Relaxed structures: Sc2FeCuCo4C2

Hydrostatic pressure was applied to Sc2FeCuCo4C2. The atoms and the lattice relaxed at each pressure.

Sc2FeCuCo4C2 (I4/mmm), relaxed in r2SCAN (our DFT code):
{"group": "I4/mmm", "cell": {"a": 5.336, "c": 7.751}, "sites": [["C", "4e", 0, 0, 0.2548], ["Co", "8f", 0.25, 0.25, 0.25], ["Cu", "2a", 0, 0, 0], ["Fe", "2b", 0, 0, 0.5], ["Sc", "4c", 0, 0.5, 0]]}

Sc2FeCuCo4C2 (I4/mmm), relaxed in vdW-DF3-opt1 (Quantum ESPRESSO):
{"group": "I4/mmm", "cell": {"a": 5.323, "c": 7.71}, "sites": [["C", "4e", 0, 0, 0.2548], ["Co", "8f", 0.25, 0.25, 0.25], ["Cu", "2a", 0, 0, 0], ["Fe", "2b", 0, 0, 0.5], ["Sc", "4c", 0, 0.5, 0]]}

Sc2FeCuCo4C2 (I4/mmm), relaxed in AM05 (VASP):
{"group": "I4/mmm", "cell": {"a": 5.313, "c": 7.695}, "sites": [["C", "4e", 0, 0, 0.2546], ["Co", "8f", 0.25, 0.25, 0.25], ["Cu", "2a", 0, 0, 0], ["Fe", "2b", 0, 0, 0.5], ["Sc", "4c", 0, 0.5, 0]]}

Sc2FeCuCo4C2 (I4/mmm), relaxed in HSE06 (our DFT code):
{"group": "I4/mmm", "cell": {"a": 5.29, "c": 7.803}, "sites": [["C", "4e", 0, 0, 0.2562], ["Co", "8f", 0.25, 0.25, 0.25], ["Cu", "2a", 0, 0, 0], ["Fe", "2b", 0, 0, 0.5], ["Sc", "4c", 0, 0.5, 0]]}

Sc2FeCuCo4C2 (I4/mmm), relaxed in WC (SIESTA):
{"group": "I4/mmm", "cell": {"a": 5.337, "c": 7.714}, "sites": [["C", "4e", 0, 0, 0.2548], ["Co", "8f", 0.25, 0.25, 0.25], ["Cu", "2a", 0, 0, 0], ["Fe", "2b", 0, 0, 0.5], ["Sc", "4c", 0, 0.5, 0]]}

Sc2FeCuCo4C2 (I4/mmm), at 2 GPa, relaxed in r2SCAN (our DFT code):
{"group": "I4/mmm", "cell": {"a": 5.321, "c": 7.725}, "sites": [["C", "4e", 0, 0, 0.2547], ["Co", "8f", 0.25, 0.25, 0.25], ["Cu", "2a", 0, 0, 0], ["Fe", "2b", 0, 0, 0.5], ["Sc", "4c", 0, 0.5, 0]]}

Sc2FeCuCo4C2 (I4/mmm), at 2 GPa, relaxed in PBEsol (our DFT code):
{"group": "I4/mmm", "cell": {"a": 5.304, "c": 7.667}, "sites": [["C", "4e", 0, 0, 0.2547], ["Co", "8f", 0.25, 0.25, 0.25], ["Cu", "2a", 0, 0, 0], ["Fe", "2b", 0, 0, 0.5], ["Sc", "4c", 0, 0.5, 0]]}

Sc2FeCuCo4C2 (I4/mmm), at 2 GPa, relaxed in vdW-DF3-opt1 (Quantum ESPRESSO):
{"group": "I4/mmm", "cell": {"a": 5.308, "c": 7.684}, "sites": [["C", "4e", 0, 0, 0.2547], ["Co", "8f", 0.25, 0.25, 0.25], ["Cu", "2a", 0, 0, 0], ["Fe", "2b", 0, 0, 0.5], ["Sc", "4c", 0, 0.5, 0]]}

Sc2FeCuCo4C2 (I4/mmm), at 2 GPa, relaxed in AM05 (VASP):
{"group": "I4/mmm", "cell": {"a": 5.298, "c": 7.67}, "sites": [["C", "4e", 0, 0, 0.2545], ["Co", "8f", 0.25, 0.25, 0.25], ["Cu", "2a", 0, 0, 0], ["Fe", "2b", 0, 0, 0.5], ["Sc", "4c", 0, 0.5, 0]]}

Sc2FeCuCo4C2 (I4/mmm), at 2 GPa, relaxed in HSE06 (our DFT code):
{"group": "I4/mmm", "cell": {"a": 5.275, "c": 7.776}, "sites": [["C", "4e", 0, 0, 0.2561], ["Co", "8f", 0.25, 0.25, 0.25], ["Cu", "2a", 0, 0, 0], ["Fe", "2b", 0, 0, 0.5], ["Sc", "4c", 0, 0.5, 0]]}

Sc2FeCuCo4C2 (I4/mmm), at 4 GPa, relaxed in r2SCAN (our DFT code):
{"group": "I4/mmm", "cell": {"a": 5.306, "c": 7.7}, "sites": [["C", "4e", 0, 0, 0.2546], ["Co", "8f", 0.25, 0.25, 0.25], ["Cu", "2a", 0, 0, 0], ["Fe", "2b", 0, 0, 0.5], ["Sc", "4c", 0, 0.5, 0]]}

Sc2FeCuCo4C2 (I4/mmm), at 4 GPa, relaxed in PBEsol (our DFT code):
{"group": "I4/mmm", "cell": {"a": 5.29, "c": 7.643}, "sites": [["C", "4e", 0, 0, 0.2546], ["Co", "8f", 0.25, 0.25, 0.25], ["Cu", "2a", 0, 0, 0], ["Fe", "2b", 0, 0, 0.5], ["Sc", "4c", 0, 0.5, 0]]}

Sc2FeCuCo4C2 (I4/mmm), at 4 GPa, relaxed in vdW-DF3-opt1 (Quantum ESPRESSO):
{"group": "I4/mmm", "cell": {"a": 5.293, "c": 7.66}, "sites": [["C", "4e", 0, 0, 0.2546], ["Co", "8f", 0.25, 0.25, 0.25], ["Cu", "2a", 0, 0, 0], ["Fe", "2b", 0, 0, 0.5], ["Sc", "4c", 0, 0.5, 0]]}

Sc2FeCuCo4C2 (I4/mmm), at 4 GPa, relaxed in AM05 (VASP):
{"group": "I4/mmm", "cell": {"a": 5.284, "c": 7.646}, "sites": [["C", "4e", 0, 0, 0.2544], ["Co", "8f", 0.25, 0.25, 0.25], ["Cu", "2a", 0, 0, 0], ["Fe", "2b", 0, 0, 0.5], ["Sc", "4c", 0, 0.5, 0]]}

Sc2FeCuCo4C2 (I4/mmm), at 4 GPa, relaxed in HSE06 (our DFT code):
{"group": "I4/mmm", "cell": {"a": 5.262, "c": 7.75}, "sites": [["C", "4e", 0, 0, 0.256], ["Co", "8f", 0.25, 0.25, 0.25], ["Cu", "2a", 0, 0, 0], ["Fe", "2b", 0, 0, 0.5], ["Sc", "4c", 0, 0.5, 0]]}

Sc2FeCuCo4C2 (I4/mmm), at 8 GPa, relaxed in r2SCAN (our DFT code):
{"group": "I4/mmm", "cell": {"a": 5.279, "c": 7.653}, "sites": [["C", "4e", 0, 0, 0.2544], ["Co", "8f", 0.25, 0.25, 0.25], ["Cu", "2a", 0, 0, 0], ["Fe", "2b", 0, 0, 0.5], ["Sc", "4c", 0, 0.5, 0]]}

Sc2FeCuCo4C2 (I4/mmm), at 8 GPa, relaxed in PBEsol (our DFT code):
{"group": "I4/mmm", "cell": {"a": 5.262, "c": 7.598}, "sites": [["C", "4e", 0, 0, 0.2544], ["Co", "8f", 0.25, 0.25, 0.25], ["Cu", "2a", 0, 0, 0], ["Fe", "2b", 0, 0, 0.5], ["Sc", "4c", 0, 0.5, 0]]}

Sc2FeCuCo4C2 (I4/mmm), at 8 GPa, relaxed in vdW-DF3-opt1 (Quantum ESPRESSO):
{"group": "I4/mmm", "cell": {"a": 5.266, "c": 7.615}, "sites": [["C", "4e", 0, 0, 0.2544], ["Co", "8f", 0.25, 0.25, 0.25], ["Cu", "2a", 0, 0, 0], ["Fe", "2b", 0, 0, 0.5], ["Sc", "4c", 0, 0.5, 0]]}

Sc2FeCuCo4C2 (I4/mmm), at 8 GPa, relaxed in AM05 (VASP):
{"group": "I4/mmm", "cell": {"a": 5.256, "c": 7.601}, "sites": [["C", "4e", 0, 0, 0.2542], ["Co", "8f", 0.25, 0.25, 0.25], ["Cu", "2a", 0, 0, 0], ["Fe", "2b", 0, 0, 0.5], ["Sc", "4c", 0, 0.5, 0]]}

Sc2FeCuCo4C2 (I4/mmm), at 8 GPa, relaxed in HSE06 (our DFT code):
{"group": "I4/mmm", "cell": {"a": 5.236, "c": 7.7}, "sites": [["C", "4e", 0, 0, 0.2557], ["Co", "8f", 0.25, 0.25, 0.25], ["Cu", "2a", 0, 0, 0], ["Fe", "2b", 0, 0, 0.5], ["Sc", "4c", 0, 0.5, 0]]}

Sc2FeCuCo4C2 (I4/mmm), at 8 GPa, relaxed in WC (SIESTA):
{"group": "I4/mmm", "cell": {"a": 5.28, "c": 7.626}, "sites": [["C", "4e", 0, 0, 0.2544], ["Co", "8f", 0.25, 0.25, 0.25], ["Cu", "2a", 0, 0, 0], ["Fe", "2b", 0, 0, 0.5], ["Sc", "4c", 0, 0.5, 0]]}
